As9Se4S2 (P-1)

This crystal was derived from As3Se2 (R-3m) by replacing 33.3% of the Se by S in an ordered pattern.

Structure relaxed by rev-vdW-DF2 in the program VASP.

Computing times, on virtual CPUs of a shared Intel Xeon server
Method | k-points | One run
rev-vdW-DF2 (VASP) | 6×6×3 | 2 min on 4 CPUs
r2SCAN+D3(BJ) (VASP) | 6×6×3 | 2.6 min on 8 CPUs
One run is the wall time to compute the 15-atom cell from scratch, at fixed geometry with those k-points, plus any analysis of its bands, orbitals and charges, which differs between methods.

The formation energy's elemental references include the S8 molecule. The density of states is a broadened average over interpolated bands, and can be 20% or more from the value at the Fermi level itself. The k-mesh alone changes the proportions of a cell here by 7.7%, so axial ratios and single lattice constants are uncertain by about that much. The k-mesh alone can make changes of about 3% in the density of states, so its trend here is hardly resolved.

Method | Formation energy (eV/atom) | Volume per atom (Å³) | Density of states within 0.4 eV of E_F (states/eV per atom)
rev-vdW-DF2 | −0.054 | 21.73 | 0.41

It has no band gap in rev-vdW-DF2, and the states at the Fermi level are mainly Se p and As p.

{"space_group": "P-1 (No. 2)", "abc_angstrom": [6.419, 6.444, 9.251], "angles": [79.19, 84.14, 60.16], "sites": [["As", "2i", 0.6525, 0.6819, 0.0065], ["As", "1a", 0, 0, 0], ["As", "2i", 0.0036, 0.184, 0.4241], ["As", "2i", 0.3264, 0.1523, 0.5767], ["As", "2i", 0.3285, 0.5204, 0.4267], ["S", "2i", 0.3362, 0.9513, 0.1583], ["Se", "2i", 0.6624, 0.2877, 0.1765], ["Se", "2i", 0.0057, 0.3786, 0.8165]]}